Relaxed structures: NpOs2

In NpOs2, every Np atom was replaced by Sc or La. Each began in the structure of NpOs2, and the atoms and the lattice relaxed within its symmetry.

NpOs2 (Fd-3m), spin-polarized, relaxed in PBEsol:
{"group": "Fd-3m", "origin": 2, "cell": {"a": 7.441}, "sites": [["Np", "8a", 0.125, 0.125, 0.125], ["Os", "16d", 0, 0, 0.5]]}

NpOs2 (Fd-3m), spin-polarized, relaxed in LDA:
{"group": "Fd-3m", "origin": 2, "cell": {"a": 7.392}, "sites": [["Np", "8a", 0.125, 0.125, 0.125], ["Os", "16d", 0, 0, 0.5]]}

NpOs2 (Fd-3m), spin-polarized, relaxed in r2SCAN:
{"group": "Fd-3m", "origin": 2, "cell": {"a": 7.541}, "sites": [["Np", "8a", 0.125, 0.125, 0.125], ["Os", "16d", 0, 0, 0.5]]}

NpOs2 (Fd-3m), spin-polarized, relaxed in HSE06:
{"group": "Fd-3m", "origin": 2, "cell": {"a": 7.548}, "sites": [["Np", "8a", 0.125, 0.125, 0.125], ["Os", "16d", 0, 0, 0.5]]}

ScOs2 (Fd-3m), relaxed in PBEsol:
{"group": "Fd-3m", "origin": 2, "cell": {"a": 7.318}, "sites": [["Os", "16d", 0, 0, 0.5], ["Sc", "8a", 0.125, 0.125, 0.125]]}

ScOs2 (Fd-3m), relaxed in LDA:
{"group": "Fd-3m", "origin": 2, "cell": {"a": 7.27}, "sites": [["Os", "16d", 0, 0, 0.5], ["Sc", "8a", 0.125, 0.125, 0.125]]}

ScOs2 (Fd-3m), relaxed in r2SCAN:
{"group": "Fd-3m", "origin": 2, "cell": {"a": 7.353}, "sites": [["Os", "16d", 0, 0, 0.5], ["Sc", "8a", 0.125, 0.125, 0.125]]}

ScOs2 (Fd-3m), relaxed in HSE06:
{"group": "Fd-3m", "origin": 2, "cell": {"a": 7.328}, "sites": [["Os", "16d", 0, 0, 0.5], ["Sc", "8a", 0.125, 0.125, 0.125]]}

LaOs2 (Fd-3m), relaxed in PBEsol:
{"group": "Fd-3m", "origin": 2, "cell": {"a": 7.661}, "sites": [["La", "8a", 0.125, 0.125, 0.125], ["Os", "16d", 0, 0, 0.5]]}

LaOs2 (Fd-3m), relaxed in LDA:
{"group": "Fd-3m", "origin": 2, "cell": {"a": 7.613}, "sites": [["La", "8a", 0.125, 0.125, 0.125], ["Os", "16d", 0, 0, 0.5]]}

LaOs2 (Fd-3m), relaxed in r2SCAN:
{"group": "Fd-3m", "origin": 2, "cell": {"a": 7.725}, "sites": [["La", "8a", 0.125, 0.125, 0.125], ["Os", "16d", 0, 0, 0.5]]}

LaOs2 (Fd-3m), relaxed in HSE06:
{"group": "Fd-3m", "origin": 2, "cell": {"a": 7.691}, "sites": [["La", "8a", 0.125, 0.125, 0.125], ["Os", "16d", 0, 0, 0.5]]}

ScOs2 (Fd-3m), held on the lattice of NpOs2, relaxed in PBEsol:
{"group": "Fd-3m", "origin": 2, "cell": {"a": 7.441}, "sites": [["Os", "16d", 0, 0, 0.5], ["Sc", "8a", 0.125, 0.125, 0.125]]}

ScOs2 (Fd-3m), held on the lattice of NpOs2, relaxed in LDA:
{"group": "Fd-3m", "origin": 2, "cell": {"a": 7.392}, "sites": [["Os", "16d", 0, 0, 0.5], ["Sc", "8a", 0.125, 0.125, 0.125]]}

ScOs2 (Fd-3m), held on the lattice of NpOs2, relaxed in r2SCAN:
{"group": "Fd-3m", "origin": 2, "cell": {"a": 7.541}, "sites": [["Os", "16d", 0, 0, 0.5], ["Sc", "8a", 0.125, 0.125, 0.125]]}

ScOs2 (Fd-3m), held on the lattice of NpOs2, relaxed in HSE06:
{"group": "Fd-3m", "origin": 2, "cell": {"a": 7.548}, "sites": [["Os", "16d", 0, 0, 0.5], ["Sc", "8a", 0.125, 0.125, 0.125]]}
